Relaxed structures: Co2NiCu5

One point defect at a time was put into Co2NiCu5: Ni vacancy; Cu-on-Ni antisite; Cu vacancy (site 1 of 5). The perfect cell has 32 atoms. Its lattice was held, and the atoms relaxed.

Co2NiCu5 (Pmm2), spin-polarized, relaxed in PBEsol:
{"group": "Pmm2", "cell": {"a": 2.471, "b": 4.066, "c": 8.722}, "sites": [["Co", "1a", 0, 0, 0.8351], ["Co", "1d", 0.5, 0.5, 0.9145], ["Cu", "1a", 0, 0, 0.3352], ["Cu", "1b", 0, 0.5, 0.1683], ["Cu", "1b", 0, 0.5, 0.6654], ["Cu", "1c", 0.5, 0, 0.0824], ["Cu", "1c", 0.5, 0, 0.5832], ["Ni", "1d", 0.5, 0.5, 0.4159]]}

A neutral Ni vacancy in Co2NiCu5 (Pmm2), 32-atom cell, spin-polarized, relaxed in PBEsol:
{"group": "Fmm2", "cell": {"a": 8.131, "b": 9.885, "c": 17.445}, "sites": [["Co", "4a", 0, 0, 0.1686], ["Co", "4a", 0, 0, 0.6672], ["Co", "8c", 0, 0.2498, 0.1678], ["Co", "16e", 0.2491, 0.1249, 0.2077], ["Cu", "8b", 0.25, 0.25, 0.0834], ["Cu", "8b", 0.25, 0.25, 0.3338], ["Cu", "8c", 0, 0.1242, 0.5397], ["Cu", "8c", 0, 0.1247, 0.2936], ["Cu", "8c", 0, 0.1248, 0.7923], ["Cu", "8c", 0, 0.1251, 0.0407], ["Cu", "8d", 0.2481, 0, 0.3338], ["Cu", "8d", 0.25, 0, 0.5833], ["Cu", "16e", 0.2463, 0.1243, 0.457], ["Ni", "4a", 0, 0, 0.9176], ["Ni", "8c", 0, 0.2485, 0.9169]]}

A neutral Ni vacancy in Co2NiCu5 (Pmm2), 32-atom cell, spin-polarized, relaxed in r2SCAN:
{"group": "Fmm2", "cell": {"a": 8.208, "b": 9.976, "c": 17.483}, "sites": [["Co", "4a", 0, 0, 0.172], ["Co", "4a", 0, 0, 0.6691], ["Co", "8c", 0, 0.2498, 0.1708], ["Co", "16e", 0.2491, 0.1245, 0.205], ["Cu", "8b", 0.25, 0.25, 0.0809], ["Cu", "8b", 0.25, 0.25, 0.3328], ["Cu", "8c", 0, 0.1243, 0.2971], ["Cu", "8c", 0, 0.1244, 0.5402], ["Cu", "8c", 0, 0.1248, 0.0424], ["Cu", "8c", 0, 0.1248, 0.7946], ["Cu", "8d", 0.2498, 0, 0.8323], ["Cu", "8d", 0.25, 0, 0.0807], ["Cu", "16e", 0.2457, 0.1243, 0.4554], ["Ni", "4a", 0, 0, 0.9195], ["Ni", "8c", 0, 0.2466, 0.9187]]}

A neutral Cu-on-Ni antisite in Co2NiCu5 (Pmm2), 32-atom cell, spin-polarized, relaxed in PBEsol:
{"group": "Fmm2", "cell": {"a": 8.131, "b": 9.885, "c": 17.445}, "sites": [["Co", "4a", 0, 0, 0.1679], ["Co", "4a", 0, 0, 0.6677], ["Co", "8c", 0, 0.2498, 0.1678], ["Co", "16e", 0.25, 0.125, 0.7074], ["Cu", "4a", 0, 0, 0.4167], ["Cu", "8b", 0.25, 0.25, 0.0839], ["Cu", "8b", 0.25, 0.25, 0.3335], ["Cu", "8c", 0, 0.1248, 0.041], ["Cu", "8c", 0, 0.1249, 0.7921], ["Cu", "8c", 0, 0.1255, 0.5414], ["Cu", "8c", 0, 0.1255, 0.2917], ["Cu", "8d", 0.2491, 0, 0.833], ["Cu", "8d", 0.2499, 0, 0.0839], ["Cu", "16e", 0.2495, 0.1254, 0.9577], ["Ni", "4a", 0, 0, 0.9172], ["Ni", "8c", 0, 0.2487, 0.9168]]}

A neutral Cu-on-Ni antisite in Co2NiCu5 (Pmm2), 32-atom cell, spin-polarized, relaxed in r2SCAN:
{"group": "Fmm2", "cell": {"a": 8.208, "b": 9.976, "c": 17.483}, "sites": [["Co", "4a", 0, 0, 0.1706], ["Co", "4a", 0, 0, 0.6697], ["Co", "8c", 0, 0.2499, 0.1703], ["Co", "16e", 0.2499, 0.1248, 0.7049], ["Cu", "4a", 0, 0, 0.4181], ["Cu", "8b", 0.25, 0.25, 0.0815], ["Cu", "8b", 0.25, 0.25, 0.3326], ["Cu", "8c", 0, 0.1247, 0.042], ["Cu", "8c", 0, 0.1247, 0.7947], ["Cu", "8c", 0, 0.1257, 0.2943], ["Cu", "8c", 0, 0.1257, 0.542], ["Cu", "8d", 0.2491, 0, 0.8322], ["Cu", "8d", 0.2498, 0, 0.0813], ["Cu", "16e", 0.2494, 0.1255, 0.9562], ["Ni", "4a", 0, 0, 0.9188], ["Ni", "8c", 0, 0.2487, 0.9183]]}

A neutral Cu vacancy (site 1 of 5) in Co2NiCu5 (Pmm2), 32-atom cell, spin-polarized, relaxed in PBEsol:
{"group": "Fmm2", "cell": {"a": 8.131, "b": 9.885, "c": 17.445}, "sites": [["Co", "8b", 0.25, 0.25, 0.4173], ["Co", "8c", 0, 0.1224, 0.4561], ["Co", "8c", 0, 0.1251, 0.9567], ["Co", "8d", 0.2457, 0, 0.4165], ["Cu", "4a", 0, 0, 0.0835], ["Cu", "4a", 0, 0, 0.5835], ["Cu", "4a", 0, 0, 0.8335], ["Cu", "8c", 0, 0.1238, 0.2082], ["Cu", "8c", 0, 0.1256, 0.708], ["Cu", "8c", 0, 0.245, 0.3337], ["Cu", "8c", 0, 0.2498, 0.5832], ["Cu", "16e", 0.2477, 0.124, 0.2917], ["Cu", "16e", 0.25, 0.1249, 0.5421], ["Ni", "8b", 0.25, 0.25, 0.1678], ["Ni", "8d", 0.25, 0, 0.1678]]}
